Crystal record: Zr4Mo2BN (P-3m1)

Zr4Mo2BN was modelled from Zr4Mo2CN (P-3m1; itself made from Ti4Al2CN by substitution) by replacing C by B.

Structure relaxed by PBE in the program Quantum ESPRESSO. Relaxed separately: the machine-learned potential PET-MAD-S 1.6.

Computing times, on virtual CPUs of a shared server
Method | k-points | One run
PBE (Quantum ESPRESSO) | 14×14×3 | 2.2 min on 4 CPUs
PET-MAD-S 1.6 | n/a | under 1 s on 1 CPU
One run is the wall time to compute the 8-atom cell from scratch, at fixed geometry with those k-points, plus any analysis of its bands, orbitals and charges, which differs between methods.

A machine-learned potential finds that this structure, once disturbed, distorts and gains at least 61 meV per atom. The density of states is a broadened average over interpolated bands, and can be 20% or more from the value at the Fermi level itself.

Property | PBE | PET-MAD-S 1.6
Formation energy (eV/atom) | −0.303 | n/a
Volume per atom (Å³) | 16.46 | 16.54
Density of states at E_F (states/eV per atom) | 0.88 | n/a

It has no band gap in PBE, and the states at the Fermi level are mainly Mo d and Zr d.

At 0 K, PET-MAD-S 1.6 finds it unstable, with imaginary vibration at the zone centre (down to 35i cm⁻¹).

The crystal is trigonal (P-3m1). Its primitive cell in extended XYZ format, in Å:
8
Lattice="3.2464 0 0 -1.6232 2.8114 0 0 0 14.4252" pbc="T T T"
B 0 0 0
N 0 0 7.213
Zr 1.623 0.937 5.873
Zr 0 1.874 8.553
Zr 0 1.874 12.942
Zr 1.623 0.937 1.484
Mo 1.623 0.937 10.773
Mo 0 1.874 3.653